ScTiRu (Pmmm)

ScTiRu was derived from Hf2Ru (P4/mmm) by making a 1 + 1 superlattice of Hf and Sc (110) planes, then replacing Hf by Ti.

VASP relaxed the cell in r2SCAN, with PBE PAW potentials (Sc_sv, Ti_sv, Ru_pv), a 450 eV cutoff, Gaussian smearing of 0.1 eV. A copy was also relaxed with PBEsol (Quantum ESPRESSO), the machine-learned potential PET-OMat-S and r2SCAN-L (VASP).

Computing times, on virtual CPUs of a shared Intel Xeon server
Method | k-points | One run
r2SCAN (VASP) | 7×7×3 | not given
PBEsol (Quantum ESPRESSO) | 7×7×3 | 4.7 min on 8 CPUs
r2SCAN-L (VASP) | 7×7×3 | not given
PET-OMat-S | n/a | under 1 s on 1 CPU
One run is the wall time to compute the 12-atom cell from scratch, at fixed geometry with those k-points, plus any analysis of its bands, orbitals and charges, which differs between methods.

r2SCAN-L is an orbital-free form of r2SCAN, which takes the density's Laplacian in place of the kinetic energy density. The density of states is a broadened average over interpolated bands, and can be 20% or more from the value at the Fermi level itself.

Method | Formation energy (eV/atom) | Volume per atom (Å³) | Bulk modulus (GPa) | Density of states within 0.4 eV of E_F (states/eV per atom)
r2SCAN | −0.430 | 17.12 | n/a | 0.85
PBEsol | −0.378 | 16.51 | n/a | 0.91
PET-OMat-S | −0.370 | 17.30 | 106 | n/a
r2SCAN-L | −0.403 | 17.14 | n/a | 0.92

It has no band gap in r2SCAN, and the states at the Fermi level are mainly Ti d and Sc d.

At 0 K, PET-OMat-S finds no imaginary vibration in a supercell of 48 atoms.

Orthorhombic, Pmmm (No. 47), with a = 4.456 Å, b = 4.476 Å, c = 10.298 Å
Ru 2r (0, 1/2, 0.1548), 2s (1/2, 0, 0.1542)
Sc 1a (0, 0, 0), 1g (0, 1/2, 1/2), 2q (0, 0, 0.3039)
Ti 1f (1/2, 1/2, 0), 1d (1/2, 0, 1/2), 2t (1/2, 1/2, 0.2899)